Relaxed structures from a DFT study of interstitial N in SrTiO3 (Pm-3m)

They can include metastable forms and reference structures, such as a clean host or a free molecule. Learned potentials proposed many of the starting structures, and made any amorphous part.

A periodic cell (NO36Sr12Ti12, charge +3), relaxed in DD-RSH-CAM:
61
Lattice="3.9067 7.8133 3.9067 3.9067 3.9067 -7.8133 -3.9067 7.8133 -3.9067" pbc="T T T"
O 0.022 9.789 -9.775
O 1.97 15.661 -9.743
Ti 1.969 9.785 -9.563
O 1.951 11.736 -9.64
Sr -0.016 11.779 -7.855
O 1.901 5.932 -7.824
O 1.957 9.684 -7.791
Sr 3.927 11.737 -7.778
O 1.938 13.731 -7.826
Sr 3.832 15.586 -7.821
Sr 3.891 7.803 -7.731
Ti 1.939 13.676 -5.987
O 3.88 5.867 -5.874
O 3.924 9.775 -5.861
Ti -1.972 9.957 -5.86
O 1.953 11.709 -5.922
O 3.917 13.691 -5.92
Ti 5.836 13.695 -5.87
O 1.961 15.624 -5.868
O 1.915 3.91 -5.797
Ti 1.905 5.926 -5.795
O 1.943 7.824 -5.808
O -0.014 9.737 -5.804
Ti 1.947 9.81 -5.786
O 5.871 11.741 -5.841
O -1.966 7.641 -5.555
N -2.003 7.374 -4.353
O -1.977 6.175 -4.087
Sr 3.971 11.651 -3.987
O 1.988 13.641 -3.986
Sr 3.958 15.625 -3.961
Sr 0.057 3.887 -3.906
O 1.932 5.898 -3.899
Sr 3.966 7.822 -3.941
O 2.001 9.81 -3.896
O 5.872 9.792 -3.891
O -1.941 9.891 -3.894
Sr -0.075 11.682 -3.936
Sr 0.34 7.952 -3.777
Sr 7.407 11.864 -3.771
O 1.969 17.458 -3.832
Ti 1.956 13.396 -2.253
O 1.948 3.93 -2.007
O 3.898 5.849 -1.965
O -0.02 5.911 -2
Ti -1.949 9.722 -2.012
O 0.072 13.645 -2.023
O 3.837 13.68 -1.962
O 0.036 1.936 -1.92
Ti 1.965 5.907 -1.928
O 2.001 7.816 -1.941
Ti 2.006 9.729 -1.877
Ti 5.869 9.73 -1.942
O 0.028 9.752 -1.949
O 3.925 9.751 -1.92
O 1.979 11.671 -1.894
O 1.946 5.861 -0.019
Sr 3.856 7.821 -0.022
O 1.994 9.733 -0.003
O 1.964 11.784 1.815
Ti 1.954 5.826 1.942

A periodic cell (NO36Sr12Ti12, charge +2, net moment 1 μB), relaxed in DD-RSH-CAM:
61
Lattice="3.9067 7.8133 3.9067 3.9067 3.9067 -7.8133 -3.9067 7.8133 -3.9067" pbc="T T T"
O 0.013 9.774 -9.759
Ti 1.961 9.794 -9.606
O 1.952 11.739 -9.613
O 1.923 5.927 -7.833
Sr 0.037 7.818 -7.831
Sr 3.887 7.806 -7.751
O 1.956 9.688 -7.807
Sr 3.923 11.736 -7.783
Sr -0.017 11.766 -7.841
O 1.942 13.737 -7.809
Sr 3.853 15.619 -7.814
Ti 1.944 13.688 -5.965
O 3.898 5.859 -5.877
O 3.91 9.77 -5.867
O 1.967 11.716 -5.915
O -0.006 13.656 -5.862
O 3.914 13.703 -5.9
Ti 5.844 13.702 -5.869
O 1.95 15.625 -5.858
O 1.941 3.898 -5.796
Ti 1.902 5.905 -5.814
O 1.938 7.818 -5.824
O 5.856 7.841 -5.824
O -0.001 9.764 -5.826
Ti 1.96 9.809 -5.802
Ti -1.967 9.92 -5.848
O 5.863 11.742 -5.85
O -1.945 7.656 -5.643
N -1.988 7.403 -4.327
O -1.968 6.095 -4.072
Sr 3.956 11.669 -3.97
O 1.977 13.654 -3.956
Sr 0.036 3.916 -3.901
O 1.938 5.89 -3.906
Sr 3.957 7.822 -3.935
O 1.996 9.809 -3.9
O 5.868 9.788 -3.891
O -1.94 9.918 -3.89
Sr -0.053 11.688 -3.931
Sr 0.306 7.924 -3.808
Sr 7.451 11.823 -3.808
O 1.963 17.465 -3.842
Ti 1.951 13.452 -2.192
O 1.947 3.92 -2.012
O -0.007 5.901 -1.984
Ti -1.963 9.731 -2.004
O 0.025 9.753 -1.951
O 0.019 13.625 -2.039
O 3.889 13.625 -1.999
O 0.025 1.952 -1.931
Ti 1.958 5.899 -1.927
O 2.002 7.819 -1.941
Ti 1.99 9.736 -1.89
Ti 5.863 9.742 -1.927
O 3.92 9.77 -1.921
O 1.963 11.687 -1.898
O 1.931 5.852 -0.021
Sr 3.872 7.821 0.007
O 1.983 9.74 -0.005
O 1.967 11.778 1.818
Ti 1.968 5.821 1.944

A periodic cell (NO36Sr12Ti12, charge +1), relaxed in DD-RSH-CAM:
61
Lattice="3.9067 7.8133 3.9067 3.9067 3.9067 -7.8133 -3.9067 7.8133 -3.9067" pbc="T T T"
Ti 1.908 9.661 -9.797
O 0.054 9.88 -9.751
O 1.9 7.827 -9.72
Ti 1.885 13.818 -9.615
O 2.016 9.903 -7.863
Sr 3.807 7.838 -7.844
Sr -0.09 11.712 -7.775
Sr 3.894 11.742 -7.799
O 1.898 13.657 -7.761
Sr 3.878 15.664 -7.782
Ti -2 9.73 -5.98
O 0.014 9.764 -5.985
Ti 1.966 5.821 -5.911
O 1.934 7.857 -5.904
Ti 5.756 9.748 -5.939
Ti 1.873 9.777 -5.902
Ti 5.803 13.638 -5.892
O 3.934 13.661 -5.887
O 0.009 5.893 -5.84
O 3.886 9.798 -5.83
O 1.922 11.742 -5.809
Ti 1.881 13.661 -5.821
O 2.026 15.652 -5.81
O 3.853 6.005 -5.703
Sr 7.504 11.537 -4.078
Sr 0.134 7.69 -4.035
O 1.933 5.819 -3.858
Sr 3.789 7.846 -3.882
O 5.84 9.715 -3.902
O 1.864 9.766 -3.891
Sr 0 11.746 -3.898
Sr 3.816 11.719 -3.903
O 1.98 13.665 -3.907
O 5.854 13.654 -3.886
Sr 3.866 15.578 -3.896
O -1.52 9.546 -3.806
N -2.288 8.599 -3.129
O -1.545 7.901 -2.164
O 0.008 5.745 -1.969
Ti 1.871 5.833 -1.964
O 3.928 9.731 -1.979
Ti 5.771 9.737 -2.011
Ti 1.85 9.791 -1.957
O 2.034 11.734 -1.976
O 5.852 11.727 -1.967
O -0.011 13.639 -1.983
O 1.95 15.625 -2.003
O 3.905 5.918 -1.894
O 1.878 7.824 -1.931
Ti 1.926 13.678 -1.94
O 0.056 1.969 -1.799
O 2.019 3.864 -1.828
O 0.054 9.965 -1.71
Sr 3.875 11.725 -0.071
O 1.887 5.892 0.016
Sr 3.844 7.789 -0.035
O 5.79 9.813 0.015
O 1.934 13.616 -0.003
O 2.089 9.796 0.058
O 1.892 3.942 1.882
O 1.936 7.817 1.928

A periodic cell (NO36Sr12Ti12, net moment 1 μB), relaxed in DD-RSH-CAM:
61
Lattice="3.9067 7.8133 3.9067 3.9067 3.9067 -7.8133 -3.9067 7.8133 -3.9067" pbc="T T T"
O 0.001 9.821 -9.801
O 1.965 13.675 -7.85
O 2.019 5.85 -7.78
O -1.896 9.734 -7.799
O 1.924 9.768 -7.813
Sr 3.91 11.704 -7.808
Sr 3.914 15.639 -7.781
Sr 0.017 11.632 -7.67
Ti 1.876 5.89 -5.863
O 1.691 7.862 -5.877
O 3.907 9.636 -5.896
O 2.005 11.719 -5.867
O 5.811 11.717 -5.861
O 0.008 13.638 -5.88
Ti 1.966 13.67 -5.856
O 1.944 15.609 -5.867
O 5.866 15.606 -5.853
N 3.905 5.326 -5.831
O 3.91 6.623 -5.84
O -1.888 7.821 -5.831
Ti 1.963 9.71 -5.848
Ti -1.936 9.755 -5.849
O -0.028 9.871 -5.785
O 3.906 13.691 -5.821
O 1.97 5.881 -3.945
Sr -0.001 7.812 -3.898
O -2.046 9.789 -3.878
O 2.012 9.758 -3.903
O 5.825 9.765 -3.909
Sr 0.024 11.73 -3.916
Sr 3.913 11.715 -3.922
O 1.933 13.675 -3.905
Sr 3.898 15.629 -3.939
Sr 3.928 7.905 -3.718
O 1.922 3.903 -1.982
O 0.032 5.811 -1.961
Ti -1.952 5.919 -1.972
Ti 1.952 5.861 -1.966
O -1.773 7.748 -1.973
O 0.007 9.71 -2.015
Ti -1.878 9.791 -1.953
O 1.911 11.709 -1.964
O -1.684 11.772 -1.952
O 3.895 13.616 -1.98
Ti 1.94 13.667 -1.964
O 1.957 7.793 -1.95
O 3.872 9.712 -1.886
Ti 1.959 9.771 -1.936
Ti 5.864 9.83 -1.935
O 5.671 11.649 -1.937
O 0.03 13.78 -1.947
Sr -0.014 3.978 -0.178
O 1.97 5.852 -0.01
Sr 3.908 7.806 0.004
O 1.89 9.766 -0.001
Sr 3.894 11.714 0
O 1.967 13.641 -0.014
Ti 1.954 5.803 1.942
O 3.898 9.73 1.898
Ti 1.953 9.76 1.944
Sr 3.888 7.748 3.784

A periodic cell (NO36Sr12Ti12, charge -1), relaxed in DD-RSH-CAM:
61
Lattice="3.9067 7.8133 3.9067 3.9067 3.9067 -7.8133 -3.9067 7.8133 -3.9067" pbc="T T T"
O 0.002 9.816 -9.809
Ti 1.885 13.654 -9.77
O 2.005 5.861 -7.801
O -1.881 9.733 -7.798
O 1.914 9.777 -7.814
O 1.992 13.677 -7.827
Sr 3.901 15.624 -7.801
Sr 0.014 11.651 -7.677
Ti 2.024 5.846 -5.865
O 1.699 7.862 -5.881
O 3.906 9.647 -5.904
Ti 1.982 9.691 -5.852
O 2.007 11.726 -5.858
O 5.807 11.727 -5.867
O 0.009 13.642 -5.881
Ti 1.965 13.66 -5.867
O 1.942 15.621 -5.864
N 3.904 5.274 -5.823
O 3.91 6.686 -5.84
O -1.885 7.825 -5.828
Ti -1.925 9.76 -5.848
O -0.022 9.87 -5.769
O 3.906 13.705 -5.81
O 1.941 5.905 -3.922
Sr 0.006 7.803 -3.909
O -2.039 9.811 -3.897
O 2.023 9.755 -3.899
O 5.816 9.772 -3.903
Sr 0.013 11.715 -3.889
Sr 3.917 11.715 -3.913
O 1.927 13.683 -3.904
Sr 3.912 15.605 -3.923
Sr 3.921 7.898 -3.727
O 1.922 3.909 -1.992
Ti -1.977 5.904 -1.978
Ti 1.943 5.862 -1.978
O -1.79 7.759 -1.981
O 0.014 9.702 -2.019
O 1.901 11.71 -1.964
O 3.885 13.605 -1.989
Ti 1.998 13.665 -1.972
O -1.942 3.903 -1.945
O 0.026 5.827 -1.947
O 1.968 7.797 -1.929
O 3.883 9.725 -1.873
Ti 1.896 9.766 -1.942
Ti 5.842 9.813 -1.934
O 5.689 11.666 -1.93
O -1.692 11.767 -1.94
O 0.021 13.78 -1.946
Sr -0.007 3.968 -0.169
O 1.975 5.846 -0.009
Sr -0.006 7.801 -0.005
Sr 3.91 7.801 0.004
O 1.879 9.777 0.001
Sr 3.893 11.716 -0.021
O 1.977 13.64 -0.011
Ti 1.983 5.788 1.937
O 3.898 9.732 1.885
Ti 1.951 9.753 1.945
Sr 3.897 7.769 3.788

A periodic cell (NO36Sr12Ti12, net moment 1 μB), relaxed in DD-RSH-CAM:
61
Lattice="3.9067 7.8133 3.9067 3.9067 3.9067 -7.8133 -3.9067 7.8133 -3.9067" pbc="T T T"
Ti 1.947 9.778 -9.756
O 0.004 9.795 -9.73
Ti 1.978 13.681 -9.698
O 2.009 5.886 -7.807
Sr 3.827 7.935 -7.809
O 2.051 9.788 -7.847
Sr 0.005 11.727 -7.82
Sr 3.919 11.727 -7.786
O 1.91 13.702 -7.797
O 0.05 9.769 -6.13
Ti 2.018 5.842 -5.872
Ti -1.93 9.763 -5.929
Ti 1.894 9.776 -5.854
Ti 5.829 9.767 -5.879
O 1.956 11.733 -5.856
O 3.889 13.679 -5.871
O 5.831 15.638 -5.869
O 1.945 7.816 -5.838
O -1.95 7.852 -5.836
O 3.913 9.75 -5.806
O 5.841 11.707 -5.811
Ti 1.981 13.687 -5.849
O 1.956 15.632 -5.825
O 3.839 5.851 -5.67
O 1.902 5.79 -3.869
Sr 0.099 7.639 -3.911
Sr 3.892 7.818 -3.903
N -2.492 9.749 -3.907
O 5.886 9.707 -3.91
O -1.194 9.751 -3.923
O 1.822 9.792 -3.919
Sr 7.726 11.575 -3.92
Sr 3.898 11.72 -3.91
Sr 0.083 11.887 -3.898
O 1.969 13.685 -3.898
Sr 3.924 15.611 -3.919
O -0.002 5.838 -1.974
Ti 1.956 5.839 -1.958
O -1.934 7.848 -1.984
O 1.943 7.803 -1.995
O 3.897 9.756 -2.006
Ti 5.826 9.753 -1.973
O -1.951 11.689 -2.032
O 1.956 11.733 -1.951
O 5.83 11.711 -2.01
O -0.006 13.681 -1.977
O 3.886 13.687 -1.954
O 1.975 3.877 -1.866
O 3.893 5.865 -1.928
Ti 1.893 9.76 -1.94
Ti 1.978 13.68 -1.936
O 0.028 9.781 -1.717
O 1.917 5.905 0.015
Sr 3.892 7.826 -0.013
O 1.976 9.74 -0.006
O 5.801 9.805 -0.016
Sr 0.018 11.726 0.018
Sr 3.899 11.7 -0.023
O 1.94 13.678 -0.004
O 3.848 9.779 1.786
Ti 2.019 9.77 1.94
